Tetragonal Rb2K2Na4Se3S from first principles

Rb2K2Na4Se3S was modelled from RbKNa2Se2 (P4mm) by replacing 25% of the Se by S in an ordered pattern.

The geometry is from r2SCAN (our DFT code, 500 eV cutoff) under symmetry constraints. Single-point runs followed with the hybrid HSE06 (VASP). Values from PBEsol (our DFT code) follow a separate relaxation.

Computing times, on virtual CPUs of a shared AMD EPYC server
Method | k-points | One run
r2SCAN (our DFT code) | 4×4×4 | 89 s on 1 CPU
PBEsol (our DFT code) | 4×4×4 | 52 s on 1 CPU
r2SCAN+D4 (our DFT code) | 4×4×4 | 46 s on 1 CPU
LMBJ (VASP) | 4×4×4 | not given
ωB97X (VASP) | 2×2×2 | not given
HSE06 (VASP) | 2×2×2 | not given
One run is the wall time to compute the 12-atom cell from scratch, at fixed geometry with those k-points, plus any analysis of its bands, orbitals and charges, which differs between methods.

The formation energy's elemental references include the S8 molecule.

data_Rb2K2Na4Se3S
_symmetry_space_group_name_H-M 'I4mm'
_symmetry_Int_Tables_number 107
_cell_length_a 6.755
_cell_length_b 6.755
_cell_length_c 15.391
_cell_angle_alpha 90
_cell_angle_beta 90
_cell_angle_gamma 90
loop_
_atom_site_label
_atom_site_fract_x
_atom_site_fract_y
_atom_site_fract_z
Na1 0.2469 0.2469 0.3222
K1 0 0.5 0.15
S1 0 0 0.2217
Se1 0 0 0.7159
Se2 0 0.5 0.4309
Rb1 0 0 0.0042
Rb2 0 0 0.4974

Property | Method and value
Band gap (eV) | r2SCAN gives 2.66, HSE06 gives 3.02, PBEsol gives 2.03
Formation energy (eV/atom) | r2SCAN gives −1.296, PBEsol gives −1.083
Volume per atom (Å³) | r2SCAN gives 29.26, PBEsol gives 28.67
Mean static permittivity | r2SCAN gives 8.6, PBEsol gives 9.7
Bulk modulus (GPa) | PBEsol gives 22

In r2SCAN the gap is nearly direct in this ordered cell; the valence edge is mainly Se p. ωB97X typically makes a semiconductor's gap 4.2 eV too wide. The hybrid ωB97X in the program VASP disagrees on the band gap, giving 7.29 eV. LMBJ in the program VASP disagrees on the band gap, giving 4.33 eV.

At 0 K, r2SCAN finds no imaginary vibration at the zone centre. Its r2SCAN energy of mixing from RbKNa2Se2 and RbKNa2S2 in the P4mm structure is +4 meV/atom.